Crystal record: WMoRh2 (Cmmm)

This crystal was built from WMoPt2 (Cmmm) by replacing Pt by Rh.

How was it computed?
r2SCAN: meta-GGA DFT (our DFT code), gave the structure
PBEsol: plane-wave DFT (our DFT code), relaxed for itself

Computing times, on virtual CPUs of a shared AMD EPYC server
Method | k-points | One run
r2SCAN (our DFT code) | 9×9×14 | 58 s on 1 CPU
PBEsol (our DFT code) | 9×9×14 | 31 s on 1 CPU
OFR2 (VASP) | 9×9×14 | not given
MS2 (VASP) | 9×9×14 | not given
HSE06 (our DFT code) | 7×7×11 | 48 s on 4 CPUs
HSE12 (our DFT code) | 7×7×11 | 45 s on 4 CPUs
One run is the wall time to compute the 4-atom cell from scratch, at fixed geometry with those k-points, plus any analysis of its bands, orbitals and charges, which differs between methods.

The plasma energy is the unscreened one, from the bands' slopes on the Fermi surface, which was sampled on a fine grid of its own, and not on the k-mesh. It is not the plasmon's energy, which is shifted by transitions between bands. Among metals that have been measured, Drude fits to optical data mostly come within 10% of such values for simple and noble metals. They are up to about 40% lower for transition metals and their compounds, and lower still for strongly correlated ones. The mean over directions is a root mean square. Spin-orbit coupling can matter with W: in tests on metals with 5d elements, it lowered the plasma energy by 5% typically and 17% at most. The resistivity is only the part that phonons cause in a perfect, ordered crystal, by the Boltzmann equation with harmonic phonons and no thermal expansion. In tests, half of 74 compounds measured 1.1 to 2 times r2SCAN's value, or 1.2 to 2.1 times PBEsol's, in part from their defects. A quarter measured more, carbides often several times as much, and a few about a third less than was computed. Spin-orbit coupling is left out, and can matter with W: in tests with Ta, W, Re, Ir and Pt, leaving it out put the resistivity 4 to 36% low. The mean over directions is the inverse of the mean conductivity, and is near a polycrystal's value.

Where are the atoms?
data_WMoRh2
_symmetry_space_group_name_H-M 'Cmmm'
_symmetry_Int_Tables_number 65
_cell_length_a 5.468
_cell_length_b 7.8
_cell_length_c 2.731
_cell_angle_alpha 90
_cell_angle_beta 90
_cell_angle_gamma 90
loop_
_atom_site_label
_atom_site_fract_x
_atom_site_fract_y
_atom_site_fract_z
Mo1 0 0.5 0
W1 0 0 0
Rh1 0.25 0.25 0.5

What does the calculation predict?
Method | Formation energy (eV/atom) | Volume per atom (Å³) | Resistivity from phonons at 300 K (mean over directions), in μΩ cm | Drude plasma energy (mean over directions), in eV
r2SCAN | −0.172 | 14.56 | 7.3 | 7.18
PBEsol | −0.197 | 14.35 | 6.8 | 7.22

It has no band gap in r2SCAN, and the states at the Fermi level are mainly Mo d, Rh d and W d. It has none in HSE06 or HSE12 either.

What is known of its stability?
At 0 K, r2SCAN finds no imaginary vibration in a supercell of 180 atoms.